Relaxed structures: TaNbCN

A uniaxial stress strained TaNbCN along [001]. Positive strain is tensile. Indices refer to the conventional cell of the ordered crystal (P4/mmm). The atoms and the rest of the lattice relaxed, so that the only stress is the imposed one.

TaNbCN (P4/mmm), unstable to distortion according to a learned potential, relaxed in SCAN (VASP):
{"group": "P4/mmm", "cell": {"a": 3.136, "c": 4.455}, "sites": [["C", "1d", 0.5, 0.5, 0.5], ["N", "1a", 0, 0, 0], ["Nb", "1b", 0, 0, 0.5], ["Ta", "1c", 0.5, 0.5, 0]]}

TaNbCN (P4/mmm), +1.5% uniaxial strain along [001], relaxed in r2SCAN (VASP):
{"group": "P4/mmm", "cell": {"a": 3.129, "c": 4.515}, "sites": [["C", "1d", 0.5, 0.5, 0.5], ["N", "1a", 0, 0, 0], ["Nb", "1b", 0, 0, 0.5], ["Ta", "1c", 0.5, 0.5, 0]]}

TaNbCN (P4/mmm), +1.5% uniaxial strain along [001], relaxed in PBE (Quantum ESPRESSO):
{"group": "P4/mmm", "cell": {"a": 3.133, "c": 4.525}, "sites": [["C", "1d", 0.5, 0.5, 0.5], ["N", "1a", 0, 0, 0], ["Nb", "1b", 0, 0, 0.5], ["Ta", "1c", 0.5, 0.5, 0]]}

TaNbCN (P4/mmm), +1.5% uniaxial strain along [001], relaxed in SCAN (VASP):
{"group": "P4/mmm", "cell": {"a": 3.128, "c": 4.522}, "sites": [["C", "1d", 0.5, 0.5, 0.5], ["N", "1a", 0, 0, 0], ["Nb", "1b", 0, 0, 0.5], ["Ta", "1c", 0.5, 0.5, 0]]}

TaNbCN (P4/mmm), +3% uniaxial strain along [001], relaxed in r2SCAN (VASP):
{"group": "P4/mmm", "cell": {"a": 3.121, "c": 4.581}, "sites": [["C", "1d", 0.5, 0.5, 0.5], ["N", "1a", 0, 0, 0], ["Nb", "1b", 0, 0, 0.5], ["Ta", "1c", 0.5, 0.5, 0]]}

TaNbCN (P4/mmm), +3% uniaxial strain along [001], relaxed in PBE (Quantum ESPRESSO):
{"group": "P4/mmm", "cell": {"a": 3.126, "c": 4.591}, "sites": [["C", "1d", 0.5, 0.5, 0.5], ["N", "1a", 0, 0, 0], ["Nb", "1b", 0, 0, 0.5], ["Ta", "1c", 0.5, 0.5, 0]]}

TaNbCN (P4/mmm), +3% uniaxial strain along [001], relaxed in SCAN (VASP):
{"group": "P4/mmm", "cell": {"a": 3.12, "c": 4.588}, "sites": [["C", "1d", 0.5, 0.5, 0.5], ["N", "1a", 0, 0, 0], ["Nb", "1b", 0, 0, 0.5], ["Ta", "1c", 0.5, 0.5, 0]]}

TaNbCN (P4/mmm), +4.5% uniaxial strain along [001], relaxed in r2SCAN (VASP):
{"group": "P4/mmm", "cell": {"a": 3.115, "c": 4.648}, "sites": [["C", "1d", 0.5, 0.5, 0.5], ["N", "1a", 0, 0, 0], ["Nb", "1b", 0, 0, 0.5], ["Ta", "1c", 0.5, 0.5, 0]]}

TaNbCN (P4/mmm), +4.5% uniaxial strain along [001], relaxed in PBE (Quantum ESPRESSO):
{"group": "P4/mmm", "cell": {"a": 3.119, "c": 4.658}, "sites": [["C", "1d", 0.5, 0.5, 0.5], ["N", "1a", 0, 0, 0], ["Nb", "1b", 0, 0, 0.5], ["Ta", "1c", 0.5, 0.5, 0]]}

TaNbCN (P4/mmm), +4.5% uniaxial strain along [001], relaxed in SCAN (VASP):
{"group": "P4/mmm", "cell": {"a": 3.114, "c": 4.655}, "sites": [["C", "1d", 0.5, 0.5, 0.5], ["N", "1a", 0, 0, 0], ["Nb", "1b", 0, 0, 0.5], ["Ta", "1c", 0.5, 0.5, 0]]}

TaNbCN (P4/mmm), +4.5% uniaxial strain along [001], other dimensions held, relaxed in r2SCAN (VASP):
{"group": "P4/mmm", "cell": {"a": 3.137, "c": 4.648}, "sites": [["C", "1d", 0.5, 0.5, 0.5], ["N", "1a", 0, 0, 0], ["Nb", "1b", 0, 0, 0.5], ["Ta", "1c", 0.5, 0.5, 0]]}

TaNbCN (P4/mmm), +4.5% uniaxial strain along [001], other dimensions held, relaxed in PBE (Quantum ESPRESSO):
{"group": "P4/mmm", "cell": {"a": 3.141, "c": 4.658}, "sites": [["C", "1d", 0.5, 0.5, 0.5], ["N", "1a", 0, 0, 0], ["Nb", "1b", 0, 0, 0.5], ["Ta", "1c", 0.5, 0.5, 0]]}

TaNbCN (P4/mmm), +4.5% uniaxial strain along [001], other dimensions held, relaxed in SCAN (VASP):
{"group": "P4/mmm", "cell": {"a": 3.136, "c": 4.655}, "sites": [["C", "1d", 0.5, 0.5, 0.5], ["N", "1a", 0, 0, 0], ["Nb", "1b", 0, 0, 0.5], ["Ta", "1c", 0.5, 0.5, 0]]}
